Crystal record: TaWMo2 (Pmmm)

This crystal was modelled from NbWMo2 (Pmmm; itself made from WMo by substitution) by replacing Nb by Ta.

How was it computed?
The DFT code relaxed the cell in PBEsol, with the DFT code's soft PAW datasets, plane waves to 420 eV, Gaussian smearing of 0.1 eV. A copy was also relaxed with the machine-learned potential MACE-MPA-0.

Computing times, on virtual CPUs of a shared Intel Xeon (Granite Rapids) server
Method | k-points | One run
PBEsol | 11×8×8 | 33 s on 1 CPU
r2SCAN | 11×8×8 | 82 s on 1 CPU
MACE-MPA-0 | n/a | under 1 s on 1 CPU
One run is the wall time to compute the 4-atom cell from scratch, at fixed geometry with those k-points, plus any analysis of its bands, orbitals and charges, which differs between methods.

The plasma energy is the unscreened one, from the bands' slopes on the Fermi surface, which was sampled on a fine grid of its own, and not on the k-mesh. It is not the plasmon's energy, which is shifted by transitions between bands. Among metals that have been measured, Drude fits to optical data mostly come within 10% of such values for simple and noble metals. They are up to about 40% lower for transition metals and their compounds, and lower still for strongly correlated ones. The mean over directions is a root mean square. Spin-orbit coupling can matter with Ta and W: in tests on metals with 5d elements, it lowered the plasma energy by 5% typically and 17% at most. The resistivity is only the part that phonons cause in a perfect, ordered crystal, by the Boltzmann equation with harmonic phonons and no thermal expansion. In tests, half of 39 compounds measured 1.2 to 2 times PBEsol's, in part from their defects. A third measured more, carbides often several times as much, and a few somewhat less. Spin-orbit coupling is left out, and can matter with Ta or W: in tests with Ta, W, Re, Ir and Pt, leaving it out put the resistivity 4 to 36% low. The mean over directions is the inverse of the mean conductivity, and is near a polycrystal's value.

What does the calculation predict?
Property | Method and value
Formation energy (eV/atom) | PBEsol gives −0.098, MACE-MPA-0 gives −0.091
Volume per atom (Å³) | PBEsol gives 15.92, MACE-MPA-0 gives 16.33
Resistivity from phonons at 300 K (mean over directions), in μΩ cm | PBEsol gives 4.10
Drude plasma energy (mean over directions), in eV | PBEsol gives 7.18

It has no band gap in PBEsol, and the states at the Fermi level are mainly Mo d and W d.

What is known of its stability?
At 0 K, PBEsol finds no imaginary vibration in a supercell of 108 atoms.

Where are the atoms?
data_TaWMo2
_symmetry_space_group_name_H-M 'Pmmm'
_symmetry_Int_Tables_number 47
_cell_length_a 3.173
_cell_length_b 4.46
_cell_length_c 4.5
_cell_angle_alpha 90
_cell_angle_beta 90
_cell_angle_gamma 90
loop_
_atom_site_label
_atom_site_fract_x
_atom_site_fract_y
_atom_site_fract_z
Ta1 0 0.5 0.5
Mo1 0 0 0
Mo2 0.5 0 0.5
W1 0.5 0.5 0